Relaxed structures: Ag4Al3

One point defect at a time was put into Ag4Al3: Al vacancy; Ag vacancy (site 1 of 2); H interstitial. The perfect cell has 28 atoms. Its lattice was held, and the atoms relaxed.

A neutral Al vacancy in Ag4Al3 (R3), 28-atom cell, relaxed in r2SCAN:
27
Lattice="3.7969 6.5764 0 3.7969 -6.5764 0 -3.7969 -2.1921 -9.1936" pbc="T T T"
Al 1.108 -1.28 -9.057
Al -1.658 -0.324 -9.073
Al 0.544 1.575 -9.064
Ag -0.506 -6.002 -9.021
Ag -1.115 -3.192 -8.99
Ag 1.638 -4.064 -8.945
Ag -0.018 0.009 -6.859
Al 0.552 -2.798 -6.753
Al 1.095 -5.706 -6.684
Ag 3.336 -3.746 -6.671
Ag -2.162 -1.832 -6.717
Ag 2.693 -0.944 -6.685
Al 2.185 1.821 -6.73
Ag 0.019 -4.373 -4.575
Al 2.196 -2.491 -4.475
Al 1.119 3.2 -4.46
Ag 2.646 -5.383 -4.41
Ag -0.496 -1.584 -4.424
Ag 1.62 0.394 -4.397
Ag 3.786 -2.176 -2.295
Al 1.147 -1.231 -2.206
Al 5.893 -0.343 -2.248
Al 0.517 1.586 -2.194
Ag 1.597 -4.043 -2.127
Ag 3.281 0.617 -2.088
Ag 2.661 3.464 -2.123
Ag 3.791 6.547 -0.024

A neutral Al vacancy in Ag4Al3 (R3), 28-atom cell, relaxed in PBEsol:
27
Lattice="3.7812 6.5493 0 3.7812 -6.5493 0 -3.7812 -2.1831 -9.1112" pbc="T T T"
Al 1.135 -1.27 -8.987
Al -1.657 -0.358 -8.988
Al 0.512 1.589 -8.984
Ag -0.497 -5.975 -8.931
Ag 1.618 -4.051 -8.861
Ag -1.115 -3.189 -8.911
Ag -0.01 0.009 -6.804
Al 0.53 -2.779 -6.695
Ag -2.153 -1.827 -6.663
Al 2.169 1.793 -6.671
Al 1.103 -5.705 -6.589
Ag 3.327 -3.732 -6.613
Ag 2.683 -0.954 -6.624
Ag 0.021 -4.356 -4.53
Ag 2.646 -5.354 -4.368
Al 2.201 -2.489 -4.431
Ag -0.46 -1.568 -4.39
Ag 1.611 0.411 -4.359
Al 1.148 3.242 -4.422
Ag 3.76 -2.177 -2.251
Al 5.832 -0.378 -2.27
Al 1.158 -1.206 -2.183
Al 0.484 1.603 -2.178
Ag 1.58 -4.014 -2.103
Ag 3.277 0.616 -2.076
Ag 2.648 3.434 -2.101
Ag 3.765 6.517 -0.029

A neutral Ag vacancy (site 1 of 2) in Ag4Al3 (R3), 28-atom cell, relaxed in r2SCAN:
{"group": "R3", "cell": {"a": 7.594, "c": 27.581}, "sites": [["Ag", "3a", 0, 0, 0.2494], ["Ag", "3a", 0, 0, 0.4995], ["Ag", "3a", 0, 0, 0.7493], ["Ag", "9b", 0.0469, 0.2405, 0.4089], ["Ag", "9b", 0.0543, 0.2401, 0.91], ["Ag", "9b", 0.0565, 0.2424, 0.1606], ["Ag", "9b", 0.0714, 0.2536, 0.6603], ["Al", "9b", 0.1396, 0.7149, 0.4947], ["Al", "9b", 0.1417, 0.7156, 0.2465], ["Al", "9b", 0.1459, 0.7229, 0.9952], ["Al", "9b", 0.1473, 0.7151, 0.7439]]}

A neutral Ag vacancy (site 1 of 2) in Ag4Al3 (R3), 28-atom cell, relaxed in PBEsol:
{"group": "R3", "cell": {"a": 7.562, "c": 27.334}, "sites": [["Ag", "3a", 0, 0, 0.2496], ["Ag", "3a", 0, 0, 0.4996], ["Ag", "3a", 0, 0, 0.7494], ["Ag", "9b", 0.0493, 0.24, 0.4088], ["Ag", "9b", 0.0544, 0.239, 0.9098], ["Ag", "9b", 0.0578, 0.2419, 0.1605], ["Ag", "9b", 0.0733, 0.2514, 0.6603], ["Al", "9b", 0.1417, 0.7203, 0.4947], ["Al", "9b", 0.1443, 0.7222, 0.2467], ["Al", "9b", 0.1497, 0.7201, 0.744], ["Al", "9b", 0.1502, 0.7348, 0.9951]]}

A neutral H interstitial in Ag4Al3 (R3), 28-atom cell, relaxed in r2SCAN:
{"group": "R3", "cell": {"a": 7.594, "c": 27.581}, "sites": [["Ag", "3a", 0, 0, 0.0027], ["Ag", "3a", 0, 0, 0.2517], ["Ag", "3a", 0, 0, 0.5018], ["Ag", "3a", 0, 0, 0.7421], ["Ag", "9b", 0.043, 0.239, 0.1615], ["Ag", "9b", 0.0568, 0.2458, 0.6599], ["Ag", "9b", 0.0573, 0.2433, 0.412], ["Ag", "9b", 0.0617, 0.2411, 0.912], ["Al", "9b", 0.1341, 0.7218, 0.4988], ["Al", "9b", 0.142, 0.7168, 0.7477], ["Al", "9b", 0.1436, 0.7177, 0.9981], ["Al", "9b", 0.1478, 0.7244, 0.2479], ["H", "3a", 0, 0, 0.8145]]}

A neutral H interstitial in Ag4Al3 (R3), 28-atom cell, relaxed in PBEsol:
{"group": "R3", "cell": {"a": 7.562, "c": 27.334}, "sites": [["Ag", "3a", 0, 0, 0.0026], ["Ag", "3a", 0, 0, 0.2516], ["Ag", "3a", 0, 0, 0.5017], ["Ag", "3a", 0, 0, 0.7427], ["Ag", "9b", 0.0441, 0.2382, 0.1614], ["Ag", "9b", 0.059, 0.2427, 0.4118], ["Ag", "9b", 0.06, 0.2452, 0.6599], ["Ag", "9b", 0.0644, 0.2408, 0.9121], ["Al", "9b", 0.1357, 0.7269, 0.4991], ["Al", "9b", 0.1443, 0.7222, 0.7476], ["Al", "9b", 0.1468, 0.7239, 0.9981], ["Al", "9b", 0.1521, 0.7326, 0.2479], ["H", "3a", 0, 0, 0.8135]]}
